Relaxed structures: RuSe2

Shear strain was applied to RuSe2 between [001] and [010]. The strain is the decrease of the right angle between them, in hundredths of a radian. Only the atoms relaxed in the strained cells.

RuSe2 (C2/m), relaxed in SCAN+rVV10 (VASP):
{"group": "C2/m", "cell": {"a": 12.676, "b": 3.579, "c": 5.734, "beta": 110.1}, "sites": [["Ru", "4i", 0.248, 0, 0.3016], ["Se", "4i", 0.1118, 0.5, 0.3025], ["Se", "4i", 0.1478, 0, 0.8298]]}

RuSe2 (C2/m), relaxed in optB88-vdW (SIESTA):
{"group": "C2/m", "cell": {"a": 12.887, "b": 3.643, "c": 5.852, "beta": 110.68}, "sites": [["Ru", "4i", 0.2478, 0, 0.3007], ["Se", "4i", 0.1091, 0.5, 0.2985], ["Se", "4i", 0.1448, 0, 0.8253]]}

RuSe2 (C2/m), +1.2% shear strain between [001] and [010], relaxed in r2SCAN+D3(BJ) (our DFT code):
{"group": "P-1", "cell": {"a": 3.583, "b": 5.749, "c": 6.551, "alpha": 110.29, "beta": 105.62, "gamma": 90.69}, "sites": [["Ru", "2i", 0.2468, 0.3005, 0.4951], ["Se", "2i", 0.1487, 0.8243, 0.2921], ["Se", "2i", 0.3898, 0.7028, 0.7807]]}

RuSe2 (C2/m), +1.2% shear strain between [001] and [010], relaxed in rVV10 (our DFT code):
{"group": "P-1", "cell": {"a": 3.665, "b": 5.874, "c": 6.57, "alpha": 111.22, "beta": 105.94, "gamma": 90.69}, "sites": [["Ru", "2i", 0.2468, 0.3002, 0.4948], ["Se", "2i", 0.1463, 0.8198, 0.2879], ["Se", "2i", 0.393, 0.7075, 0.7871]]}

RuSe2 (C2/m), +1.2% shear strain between [001] and [010], relaxed in HSE06+D3(BJ) (our DFT code):
{"group": "P-1", "cell": {"a": 3.553, "b": 5.641, "c": 6.289, "alpha": 112.32, "beta": 106.14, "gamma": 90.69}, "sites": [["Ru", "2i", 0.2442, 0.2999, 0.4908], ["Se", "2i", 0.1451, 0.8126, 0.284], ["Se", "2i", 0.3989, 0.7143, 0.7979]]}

RuSe2 (C2/m), +2.4% shear strain between [001] and [010], relaxed in r2SCAN+D3(BJ) (our DFT code):
{"group": "P-1", "cell": {"a": 3.583, "b": 5.749, "c": 6.544, "alpha": 110.12, "beta": 105.38, "gamma": 91.38}, "sites": [["Ru", "2i", 0.2461, 0.3005, 0.4951], ["Se", "2i", 0.1514, 0.8243, 0.2921], ["Se", "2i", 0.3892, 0.7028, 0.7807]]}

RuSe2 (C2/m), +2.4% shear strain between [001] and [010], relaxed in rVV10 (our DFT code):
{"group": "P-1", "cell": {"a": 3.666, "b": 5.875, "c": 6.562, "alpha": 111.04, "beta": 105.7, "gamma": 91.38}, "sites": [["Ru", "2i", 0.2462, 0.3002, 0.4948], ["Se", "2i", 0.1487, 0.8198, 0.2878], ["Se", "2i", 0.3925, 0.7076, 0.7871]]}

RuSe2 (C2/m), +2.4% shear strain between [001] and [010], relaxed in HSE06+D3(BJ) (our DFT code):
{"group": "P-1", "cell": {"a": 3.553, "b": 5.641, "c": 6.281, "alpha": 112.14, "beta": 105.89, "gamma": 91.38}, "sites": [["Ru", "2i", 0.243, 0.2999, 0.4908], ["Se", "2i", 0.1482, 0.8126, 0.284], ["Se", "2i", 0.3989, 0.7143, 0.7979]]}

RuSe2 (C2/m), +3.6% shear strain between [001] and [010], relaxed in r2SCAN+D3(BJ) (our DFT code):
{"group": "P-1", "cell": {"a": 3.584, "b": 5.75, "c": 6.536, "alpha": 109.94, "beta": 105.15, "gamma": 92.06}, "sites": [["Ru", "2i", 0.2454, 0.3004, 0.4951], ["Se", "2i", 0.1541, 0.8243, 0.292], ["Se", "2i", 0.3886, 0.7027, 0.7807]]}

RuSe2 (C2/m), +3.6% shear strain between [001] and [010], relaxed in rVV10 (our DFT code):
{"group": "P-1", "cell": {"a": 3.666, "b": 5.875, "c": 6.554, "alpha": 110.87, "beta": 105.45, "gamma": 92.06}, "sites": [["Ru", "2i", 0.2456, 0.3001, 0.4948], ["Se", "2i", 0.151, 0.8198, 0.2878], ["Se", "2i", 0.392, 0.7075, 0.7871]]}

RuSe2 (C2/m), +3.6% shear strain between [001] and [010], relaxed in SCAN+rVV10 (VASP):
{"group": "P-1", "cell": {"a": 3.579, "b": 5.735, "c": 6.57, "alpha": 108.88, "beta": 105.07, "gamma": 92.06}, "sites": [["Ru", "2i", 0.2456, 0.3014, 0.4958], ["Se", "2i", 0.1563, 0.8294, 0.2957], ["Se", "2i", 0.3863, 0.6978, 0.7764]]}

RuSe2 (C2/m), +3.6% shear strain between [001] and [010], relaxed in HSE06+D3(BJ) (our DFT code):
{"group": "P-1", "cell": {"a": 3.554, "b": 5.642, "c": 6.273, "alpha": 111.96, "beta": 105.65, "gamma": 92.06}, "sites": [["Ru", "2i", 0.2417, 0.2998, 0.4907], ["Se", "2i", 0.1514, 0.8127, 0.2841], ["Se", "2i", 0.399, 0.7142, 0.798]]}

RuSe2 (C2/m), +3.6% shear strain between [001] and [010], relaxed in optB88-vdW (SIESTA):
{"group": "P-1", "cell": {"a": 3.644, "b": 5.851, "c": 6.676, "alpha": 109.25, "beta": 105.09, "gamma": 92.06}, "sites": [["Ru", "2i", 0.2464, 0.3005, 0.4955], ["Se", "2i", 0.1522, 0.8257, 0.2898], ["Se", "2i", 0.3881, 0.7009, 0.7815]]}
